Computed properties of Cs2BaPbCl6 (P4/mmm)

This crystal was derived from Cs2BaPbI6 (P4/mmm; itself made from CsPbI3 by substitution) by replacing I by Cl.

We optimised the atoms and lattice with plane-wave PBE in Quantum ESPRESSO, keeping the symmetry. We then ran the hybrid HSE06@PBE (GPAW) on the result. For comparison we relaxed it with the machine-learned potential MACE-MPA-0+D3(BJ).

Computing times, on virtual CPUs of a shared server
Method | k-points | One run
PBE (Quantum ESPRESSO) | 5×5×2 | 3.8 min on 2 CPUs
HSE06@PBE (GPAW) | 3×3×1 | not given
MACE-MPA-0+D3(BJ) | n/a | under 1 s on 1 CPU
One run is the wall time to compute the 10-atom cell from scratch, at fixed geometry with those k-points, plus any analysis of its bands, orbitals and charges, which differs between methods.

A machine-learned potential finds that this structure, once disturbed, distorts and gains at least 36 meV per atom. Spin-orbit coupling is left out of the properties listed below, though the crystal holds Pb.

The crystal is tetragonal (P4/mmm). Its primitive cell in extended XYZ format, in Å:
10
Lattice="5.8986 0 0 0 5.8986 0 0 0 11.78" pbc="T T T"
Cl 0 2.949 0
Cl 2.949 0 0
Cl 0 0 3.048
Cl 0 2.949 5.89
Cl 2.949 0 5.89
Cl 0 0 8.732
Cs 2.949 2.949 3.127
Cs 2.949 2.949 8.653
Ba 0 0 0
Pb 0 0 5.89

Ba has 6 Cl at 2.95 to 3.05 Å; Pb has 6 Cl at 2.84 to 2.95 Å.

Property | Method and value
Band gap (eV) | PBE gives 2.85, HSE06@PBE gives 3.58
Formation energy (eV/atom) | PBE gives −1.939, MACE-MPA-0+D3(BJ) gives −2.088
Volume per atom (Å³) | PBE gives 40.99, MACE-MPA-0+D3(BJ) gives 39.85
Bulk modulus (GPa) | MACE-MPA-0+D3(BJ) gives 21

In PBE the gap is direct; the valence edge is mainly Cl p and Pb s; the conduction edge is mainly Pb p.

At 0 K, MACE-MPA-0+D3(BJ) finds it unstable, with imaginary vibration at the zone centre (down to 52i cm⁻¹).